YNb5VSn6 (Cmm2)

This crystal was built from YNb6Sn6 (P6/mmm) by replacing 16.7% of the Nb by V in an ordered pattern.

Method
We optimised the atoms and lattice with plane-wave r2SCAN in VASP, keeping the symmetry. We then ran PBEsol (GPAW) on the result. For comparison we relaxed it with PBE (VASP) and the machine-learned potential PET-OMAD-S.

Computing times, on virtual CPUs of a shared server
Method | k-points | One run
r2SCAN (VASP) | 6×6×3 | not given
r2SCAN (GPAW) | 6×6×3 | 20 min on 8 CPUs
PBE (VASP) | 6×6×3 | not given
PBEsol (GPAW) | 6×6×3 | 5.9 min on 4 CPUs
SCAN (GPAW) | 6×6×3 | 37 min on 8 CPUs
PET-OMAD-S | n/a | under 1 s on 1 CPU
One run is the wall time to compute the 13-atom cell from scratch, at fixed geometry with those k-points, plus any analysis of its bands, orbitals and charges, which differs between methods.

The density of states is a broadened average over interpolated bands, and can be 20% or more from the value at the Fermi level itself.

Structure
The crystal is orthorhombic (Cmm2). Its primitive cell in POSCAR format:
YNb5VSn6
1.0
5.7584 0 0
-2.8792 4.954 0
0 0 9.5215
Y V Nb Sn
1 1 5 6
Direct
0 0 0.5007
0.5 0 0.2498
0.5 0.5 0.2503
0 0.5 0.2503
0 0.5 0.7488
0.5 0.5 0.7488
0.5 0 0.7493
0 0 0.1716
0 0 0.8312
0.6633 0.3266 0.0029
0.3367 0.6734 0.0029
0.6634 0.3268 0.4967
0.3366 0.6732 0.4967

Properties
Formation energy (eV/atom): r2SCAN gives −0.336, PBE gives −0.293, PET-OMAD-S gives −0.354
Volume per atom (Å³): r2SCAN gives 20.89, PBE gives 21.09, PET-OMAD-S gives 20.35
Bulk modulus (GPa): PET-OMAD-S gives 119
Density of states within 0.4 eV of E_F (states/eV per atom): r2SCAN gives 0.42, PBE gives 0.49, PBEsol gives 0.48

It has no band gap in r2SCAN, and the states at the Fermi level are mainly Nb d and V d.

Stability
At 0 K, PET-OMAD-S finds no imaginary vibration in a supercell of 52 atoms. Its r2SCAN energy of mixing from YNb6Sn6 and YV6Sn6 in the P6/mmm structure is +9 meV/atom.